Ni6AgBi (P4/mmm)

Ni6AgBi was modelled from Pd6AgBi (P4/mmm) by replacing Pd by Ni.

How was it computed?
r2SCAN: meta-GGA DFT, gave the structure
HSE06: hybrid DFT, relaxed for itself
PBEsol: plane-wave DFT, relaxed for itself
PET-OMat-S: machine-learned potential, relaxed for itself

Computing times, on virtual CPUs of a shared AMD EPYC server
Method | k-points | One run
r2SCAN | 7×7×9 | 97 s on 1 CPU
PBEsol | 7×7×9 | 52 s on 1 CPU
r2SCAN+rVV10 | 7×7×9 | 52 s on 1 CPU
HSE06 | 6×6×7 | 79 s on 8 CPUs
PET-OMat-S | n/a | under 1 s on 1 CPU
PBEsol+DMFT (w2dynamics) | 10×6×6 | not given
One run is the wall time to compute the 8-atom cell from scratch, at fixed geometry with those k-points, plus any analysis of its bands, orbitals and charges, which differs between methods. DMFT's k-points and times are for primitive cells, which can have fewer atoms, and one run covers its bands and all the iterations of its loop.

r2SCAN tends to overstate a metal's moments. HSE06 tends to make a metal's bands too wide and its moments too large, so a GGA is often nearer to measurement. The density of states is a broadened average over interpolated bands, and can be 20% or more from the value at the Fermi level itself. The spins were started parallel, and another order may lie lower.

What does the calculation predict?
Property | r2SCAN | HSE06 | PBEsol | PET-OMat-S
Formation energy (eV/atom) | 0.255 | n/a | 0.182 | 0.193
Spin moment per atom (μB) | 0.29 | 0.44 | 0.15 | n/a
Volume per atom (Å³) | 12.89 | n/a | 12.64 | 13.15
Bulk modulus (GPa) | 161 | n/a | 176 | 153
Density of states within 0.4 eV of E_F (states/eV per atom) | 0.93 | 0.37 | 1.36 | n/a
Shear modulus (GPa) | 60 | n/a | 60 | 51
Debye temperature from elasticity (K) | 337 | n/a | 336 | 313

It has no band gap in r2SCAN, and the states at the Fermi level are mainly Ni d. It has none in HSE06 either. With 9×9×12 k-points in place of 7×7×9, r2SCAN gives a spin moment per atom of 0.26 μB. Dynamical mean-field theory (PBEsol+DMFT in w2dynamics; U = 8.5 eV and J = 0.93 eV on Ni d) describes the paramagnet at 600 K. Such results depend on U and J. The paramagnet is a Fermi liquid. It has a mass enhancement of 2.1 and no large unscreened d moment.

What is known of its stability?
At 0 K, PBEsol finds no imaginary vibration at the zone centre. In r2SCAN it is unstable against its elements.

Where are the atoms?
{"space_group": "P4/mmm (No. 123)", "abc_angstrom": [5.245, 5.245, 3.747], "angles": [90, 90, 90], "sites": [["Ni", "2e", 0, 0.5, 0.5], ["Ni", "4j", 0.243, 0.243, 0], ["Ag", "1b", 0, 0, 0.5], ["Bi", "1d", 0.5, 0.5, 0.5]]}